Relaxed structures: MgIn2

A uniaxial stress strained MgIn2 along [110]. Positive strain is tensile. Indices refer to the conventional cell of the ordered crystal (I4/mmm). On the cubic axes of the simpler crystal in which Mg and In aren't told apart, [110] is of the type <100>. The atoms and the rest of the lattice relaxed, so that the only stress is the imposed one.

MgIn2 (I4/mmm), relaxed in PBEsol (VASP):
{"group": "I4/mmm", "cell": {"a": 3.294, "c": 13.017}, "sites": [["In", "4e", 0, 0, 0.3373], ["Mg", "2a", 0, 0, 0]]}

MgIn2 (I4/mmm), relaxed in LDA (GPAW):
{"group": "I4/mmm", "cell": {"a": 3.237, "c": 12.822}, "sites": [["In", "4e", 0, 0, 0.3375], ["Mg", "2a", 0, 0, 0]]}

MgIn2 (I4/mmm), relaxed in r2SCAN (VASP):
{"group": "I4/mmm", "cell": {"a": 3.298, "c": 13.149}, "sites": [["In", "4e", 0, 0, 0.3383], ["Mg", "2a", 0, 0, 0]]}

MgIn2 (I4/mmm), relaxed in vdW-DF-cx (SIESTA):
{"group": "I4/mmm", "cell": {"a": 3.322, "c": 13.113}, "sites": [["In", "4e", 0, 0, 0.3371], ["Mg", "2a", 0, 0, 0]]}

MgIn2 (I4/mmm), +1.5% uniaxial strain along [110], relaxed in PBEsol (VASP):
{"group": "Fmmm", "cell": {"a": 4.576, "b": 4.728, "c": 13.054}, "sites": [["In", "8i", 0, 0, 0.3374], ["Mg", "4a", 0, 0, 0]]}

MgIn2 (I4/mmm), +1.5% uniaxial strain along [110], relaxed in LDA (GPAW):
{"group": "Fmmm", "cell": {"a": 4.508, "b": 4.647, "c": 12.834}, "sites": [["In", "8i", 0, 0, 0.3375], ["Mg", "4a", 0, 0, 0]]}

MgIn2 (I4/mmm), +1.5% uniaxial strain along [110], relaxed in vdW-DF-cx (SIESTA):
{"group": "Fmmm", "cell": {"a": 4.625, "b": 4.768, "c": 13.147}, "sites": [["In", "8i", 0, 0, 0.3372], ["Mg", "4a", 0, 0, 0]]}

MgIn2 (I4/mmm), +3% uniaxial strain along [110], relaxed in PBEsol (VASP):
{"group": "Fmmm", "cell": {"a": 4.542, "b": 4.798, "c": 13.021}, "sites": [["In", "8i", 0, 0, 0.3372], ["Mg", "4a", 0, 0, 0]]}

MgIn2 (I4/mmm), +3% uniaxial strain along [110], relaxed in LDA (GPAW):
{"group": "Fmmm", "cell": {"a": 4.469, "b": 4.715, "c": 12.811}, "sites": [["In", "8i", 0, 0, 0.3374], ["Mg", "4a", 0, 0, 0]]}

MgIn2 (I4/mmm), +3% uniaxial strain along [110], relaxed in vdW-DF-cx (SIESTA):
{"group": "Fmmm", "cell": {"a": 4.582, "b": 4.838, "c": 13.123}, "sites": [["In", "8i", 0, 0, 0.337], ["Mg", "4a", 0, 0, 0]]}

MgIn2 (I4/mmm), +4.5% uniaxial strain along [110], relaxed in PBEsol (VASP):
{"group": "Fmmm", "cell": {"a": 4.51, "b": 4.868, "c": 12.966}, "sites": [["In", "8i", 0, 0, 0.3369], ["Mg", "4a", 0, 0, 0]]}

MgIn2 (I4/mmm), +4.5% uniaxial strain along [110], relaxed in LDA (GPAW):
{"group": "Fmmm", "cell": {"a": 4.432, "b": 4.784, "c": 12.777}, "sites": [["In", "8i", 0, 0, 0.337], ["Mg", "4a", 0, 0, 0]]}

MgIn2 (I4/mmm), +4.5% uniaxial strain along [110], relaxed in r2SCAN (VASP):
{"group": "Fmmm", "cell": {"a": 4.529, "b": 4.873, "c": 13.096}, "sites": [["In", "8i", 0, 0, 0.3377], ["Mg", "4a", 0, 0, 0]]}

MgIn2 (I4/mmm), +4.5% uniaxial strain along [110], relaxed in vdW-DF-cx (SIESTA):
{"group": "Fmmm", "cell": {"a": 4.563, "b": 4.909, "c": 13.034}, "sites": [["In", "8i", 0, 0, 0.3368], ["Mg", "4a", 0, 0, 0]]}

MgIn2 (I4/mmm), +4.5% uniaxial strain along [110], other dimensions held, relaxed in PBEsol (VASP):
{"group": "Fmmm", "cell": {"a": 4.658, "b": 4.868, "c": 13.018}, "sites": [["In", "8i", 0, 0, 0.3371], ["Mg", "4a", 0, 0, 0]]}

MgIn2 (I4/mmm), +4.5% uniaxial strain along [110], other dimensions held, relaxed in LDA (GPAW):
{"group": "Fmmm", "cell": {"a": 4.578, "b": 4.784, "c": 12.822}, "sites": [["In", "8i", 0, 0, 0.3371], ["Mg", "4a", 0, 0, 0]]}

MgIn2 (I4/mmm), +4.5% uniaxial strain along [110], other dimensions held, relaxed in vdW-DF-cx (SIESTA):
{"group": "Fmmm", "cell": {"a": 4.697, "b": 4.909, "c": 13.115}, "sites": [["In", "8i", 0, 0, 0.337], ["Mg", "4a", 0, 0, 0]]}
